Relaxed structures: WMoS4

In WMoS4 at 3 GPa, every Mo atom was replaced by Zr, Nb or Pt. Each began in the structure of WMoS4, and the atoms and the lattice relaxed at 3 GPa within its symmetry.

WZrS4 (C2/m), at 3 GPa, relaxed in PBE+D3(BJ):
{"group": "C2/m", "cell": {"a": 23.705, "b": 3.274, "c": 5.806, "beta": 103.84}, "sites": [["S", "4i", 0.0556, 0, 0.7065], ["S", "4i", 0.0587, 0.5, 0.2388], ["S", "4i", 0.1916, 0.5, 0.3726], ["S", "4i", 0.195, 0, 0.8415], ["W", "4i", 0.1249, 0, 0.4612], ["Zr", "4i", 0.1257, 0.5, 0.948]]}

WNbS4 (C2/m), at 3 GPa, relaxed in PBE+D3(BJ):
{"group": "C2/m", "cell": {"a": 23.851, "b": 3.202, "c": 5.557, "beta": 103.38}, "sites": [["Nb", "4i", 0.125, 0.5, 0.9537], ["S", "4i", 0.0569, 0, 0.7184], ["S", "4i", 0.0584, 0.5, 0.2297], ["S", "4i", 0.1918, 0.5, 0.3624], ["S", "4i", 0.1931, 0, 0.8538], ["W", "4i", 0.1251, 0, 0.461]]}

WPtS4 (C2/m), at 3 GPa, relaxed in PBE+D3(BJ):
{"group": "C2/m", "cell": {"a": 23.451, "b": 3.344, "c": 5.647, "beta": 103.16}, "sites": [["Pt", "4i", 0.1393, 0.5, 0.9054], ["S", "4i", 0.0428, 0.5, 0.3248], ["S", "4i", 0.0683, 0, 0.8394], ["S", "4i", 0.1734, 0.5, 0.3406], ["S", "4i", 0.2008, 0, 0.8152], ["W", "4i", 0.1123, 0, 0.4949]]}
